Relaxed structures: Sr2AlNbO6

A uniaxial stress strained Sr2AlNbO6 along [100]. Positive strain is tensile. Indices refer to the conventional cell of the ordered crystal (P4/mmm). The atoms and the rest of the lattice relaxed, so that the only stress is the imposed one.

Sr2AlNbO6 (P4/mmm), unstable to distortion according to a learned potential, relaxed in PBE (SIESTA):
{"group": "P4/mmm", "cell": {"a": 3.96, "c": 7.874}, "sites": [["Al", "1d", 0.5, 0.5, 0.5], ["Nb", "1c", 0.5, 0.5, 0], ["O", "2e", 0, 0.5, 0.5], ["O", "2f", 0, 0.5, 0], ["O", "2h", 0.5, 0.5, 0.2501], ["Sr", "2g", 0, 0, 0.2817]]}

Sr2AlNbO6 (P4/mmm), -0.75% uniaxial strain along [100], relaxed in r2SCAN (VASP):
{"group": "Pmmm", "cell": {"a": 3.902, "b": 3.938, "c": 7.809}, "sites": [["Al", "1h", 0.5, 0.5, 0.5], ["Nb", "1f", 0.5, 0.5, 0], ["O", "1b", 0.5, 0, 0], ["O", "1d", 0.5, 0, 0.5], ["O", "1e", 0, 0.5, 0], ["O", "1g", 0, 0.5, 0.5], ["O", "2t", 0.5, 0.5, 0.2507], ["Sr", "2q", 0, 0, 0.2823]]}

Sr2AlNbO6 (P4/mmm), -0.75% uniaxial strain along [100], relaxed in PBEsol (GPAW):
{"group": "Pmmm", "cell": {"a": 3.889, "b": 3.924, "c": 7.8}, "sites": [["Al", "1h", 0.5, 0.5, 0.5], ["Nb", "1f", 0.5, 0.5, 0], ["O", "1b", 0.5, 0, 0], ["O", "1d", 0.5, 0, 0.5], ["O", "1e", 0, 0.5, 0], ["O", "1g", 0, 0.5, 0.5], ["O", "2t", 0.5, 0.5, 0.2499], ["Sr", "2q", 0, 0, 0.2823]]}

Sr2AlNbO6 (P4/mmm), -0.75% uniaxial strain along [100], relaxed in PBE (SIESTA):
{"group": "Pmmm", "cell": {"a": 3.93, "b": 3.966, "c": 7.89}, "sites": [["Al", "1h", 0.5, 0.5, 0.5], ["Nb", "1f", 0.5, 0.5, 0], ["O", "1b", 0.5, 0, 0], ["O", "1d", 0.5, 0, 0.5], ["O", "1e", 0, 0.5, 0], ["O", "1g", 0, 0.5, 0.5], ["O", "2t", 0.5, 0.5, 0.2499], ["Sr", "2q", 0, 0, 0.2818]]}

Sr2AlNbO6 (P4/mmm), +0.75% uniaxial strain along [100], relaxed in r2SCAN (VASP):
{"group": "Pmmm", "cell": {"a": 3.926, "b": 3.961, "c": 7.776}, "sites": [["Al", "1h", 0.5, 0.5, 0.5], ["Nb", "1f", 0.5, 0.5, 0], ["O", "1b", 0.5, 0, 0], ["O", "1d", 0.5, 0, 0.5], ["O", "1e", 0, 0.5, 0], ["O", "1g", 0, 0.5, 0.5], ["O", "2t", 0.5, 0.5, 0.2511], ["Sr", "2q", 0, 0, 0.2821]]}

Sr2AlNbO6 (P4/mmm), +0.75% uniaxial strain along [100], relaxed in PBEsol (GPAW):
{"group": "Pmmm", "cell": {"a": 3.913, "b": 3.948, "c": 7.767}, "sites": [["Al", "1h", 0.5, 0.5, 0.5], ["Nb", "1f", 0.5, 0.5, 0], ["O", "1b", 0.5, 0, 0], ["O", "1d", 0.5, 0, 0.5], ["O", "1e", 0, 0.5, 0], ["O", "1g", 0, 0.5, 0.5], ["O", "2t", 0.5, 0.5, 0.2503], ["Sr", "2q", 0, 0, 0.2821]]}

Sr2AlNbO6 (P4/mmm), +0.75% uniaxial strain along [100], relaxed in PBE (SIESTA):
{"group": "Pmmm", "cell": {"a": 3.954, "b": 3.99, "c": 7.859}, "sites": [["Al", "1h", 0.5, 0.5, 0.5], ["Nb", "1f", 0.5, 0.5, 0], ["O", "1b", 0.5, 0, 0], ["O", "1d", 0.5, 0, 0.5], ["O", "1e", 0, 0.5, 0], ["O", "1g", 0, 0.5, 0.5], ["O", "2t", 0.5, 0.5, 0.2503], ["Sr", "2q", 0, 0, 0.2816]]}

Sr2AlNbO6 (P4/mmm), +1.5% uniaxial strain along [100], relaxed in r2SCAN (VASP):
{"group": "Pmmm", "cell": {"a": 3.92, "b": 3.991, "c": 7.76}, "sites": [["Al", "1h", 0.5, 0.5, 0.5], ["Nb", "1f", 0.5, 0.5, 0], ["O", "1b", 0.5, 0, 0], ["O", "1d", 0.5, 0, 0.5], ["O", "1e", 0, 0.5, 0], ["O", "1g", 0, 0.5, 0.5], ["O", "2t", 0.5, 0.5, 0.2513], ["Sr", "2q", 0, 0, 0.282]]}

Sr2AlNbO6 (P4/mmm), +1.5% uniaxial strain along [100], relaxed in PBEsol (GPAW):
{"group": "Pmmm", "cell": {"a": 3.907, "b": 3.977, "c": 7.752}, "sites": [["Al", "1h", 0.5, 0.5, 0.5], ["Nb", "1f", 0.5, 0.5, 0], ["O", "1b", 0.5, 0, 0], ["O", "1d", 0.5, 0, 0.5], ["O", "1e", 0, 0.5, 0], ["O", "1g", 0, 0.5, 0.5], ["O", "2t", 0.5, 0.5, 0.2504], ["Sr", "2q", 0, 0, 0.282]]}

Sr2AlNbO6 (P4/mmm), +1.5% uniaxial strain along [100], relaxed in PBE (SIESTA):
{"group": "Pmmm", "cell": {"a": 3.949, "b": 4.02, "c": 7.843}, "sites": [["Al", "1h", 0.5, 0.5, 0.5], ["Nb", "1f", 0.5, 0.5, 0], ["O", "1b", 0.5, 0, 0], ["O", "1d", 0.5, 0, 0.5], ["O", "1e", 0, 0.5, 0], ["O", "1g", 0, 0.5, 0.5], ["O", "2t", 0.5, 0.5, 0.2504], ["Sr", "2q", 0, 0, 0.2815]]}

Sr2AlNbO6 (P4/mmm), +1.5% uniaxial strain along [100], other dimensions held, relaxed in r2SCAN (VASP):
{"group": "Pmmm", "cell": {"a": 3.932, "b": 3.991, "c": 7.792}, "sites": [["Al", "1h", 0.5, 0.5, 0.5], ["Nb", "1f", 0.5, 0.5, 0], ["O", "1b", 0.5, 0, 0], ["O", "1d", 0.5, 0, 0.5], ["O", "1e", 0, 0.5, 0], ["O", "1g", 0, 0.5, 0.5], ["O", "2t", 0.5, 0.5, 0.2509], ["Sr", "2q", 0, 0, 0.2823]]}

Sr2AlNbO6 (P4/mmm), +1.5% uniaxial strain along [100], other dimensions held, relaxed in PBEsol (GPAW):
{"group": "Pmmm", "cell": {"a": 3.918, "b": 3.977, "c": 7.783}, "sites": [["Al", "1h", 0.5, 0.5, 0.5], ["Nb", "1f", 0.5, 0.5, 0], ["O", "1b", 0.5, 0, 0], ["O", "1d", 0.5, 0, 0.5], ["O", "1e", 0, 0.5, 0], ["O", "1g", 0, 0.5, 0.5], ["O", "2t", 0.5, 0.5, 0.25], ["Sr", "2q", 0, 0, 0.2823]]}

Sr2AlNbO6 (P4/mmm), +1.5% uniaxial strain along [100], other dimensions held, relaxed in PBE (SIESTA):
{"group": "Pmmm", "cell": {"a": 3.96, "b": 4.02, "c": 7.874}, "sites": [["Al", "1h", 0.5, 0.5, 0.5], ["Nb", "1f", 0.5, 0.5, 0], ["O", "1b", 0.5, 0, 0], ["O", "1d", 0.5, 0, 0.5], ["O", "1e", 0, 0.5, 0], ["O", "1g", 0, 0.5, 0.5], ["O", "2t", 0.5, 0.5, 0.25], ["Sr", "2q", 0, 0, 0.2817]]}
